Relaxed structures: Fe3Sn

Films of Fe3Sn with (110) faces were cut to different thicknesses. Each has the bulk's composition, and bare surfaces. The in-plane lattice was held at the bulk's, and all atoms relaxed.

The (110) surface of Fe3Sn (Fm-3m), 4.2 Å film, spin-polarized, relaxed in PBEsol (VASP):
8
Lattice="4.1819 0 0 0 5.9142 0 0 0 15.091" pbc="T T F"
Sn 2.091 2.957 6.098
Fe 0 1.257 6.591
Fe 0 4.657 6.591
Fe 2.091 0 6.851
Fe 0 2.957 8.24
Fe 2.091 1.7 8.5
Fe 2.091 4.214 8.5
Sn 0 0 8.993

The (110) surface of Fe3Sn (Fm-3m), 6.3 Å film, spin-polarized, relaxed in PBEsol (VASP):
12
Lattice="4.1819 0 0 0 5.9142 0 0 0 17.182" pbc="T T F"
Sn 2.091 2.957 6.21
Fe 0 1.409 6.493
Fe 0 4.505 6.493
Fe 2.091 0 6.718
Sn 0 0 8.591
Fe 2.091 1.611 8.591
Fe 0 2.957 8.591
Fe 2.091 4.303 8.591
Fe 2.091 0 10.464
Fe 0 1.409 10.689
Fe 0 4.505 10.689
Sn 2.091 2.957 10.972

The (110) surface of Fe3Sn (Fm-3m), 8.4 Å film, spin-polarized, relaxed in PBEsol (VASP):
16
Lattice="4.1819 0 0 0 5.9142 0 0 0 19.273" pbc="T T F"
Sn 2.091 2.957 6.016
Fe 2.091 0 6.545
Fe 0 1.468 6.647
Fe 0 4.447 6.647
Fe 2.091 1.542 8.36
Fe 2.091 4.373 8.36
Fe 0 2.957 8.641
Sn 0 0 8.763
Sn 2.091 2.957 10.51
Fe 2.091 0 10.632
Fe 0 1.415 10.913
Fe 0 4.499 10.913
Fe 2.091 1.489 12.626
Fe 2.091 4.425 12.626
Fe 0 2.957 12.728
Sn 0 0 13.257
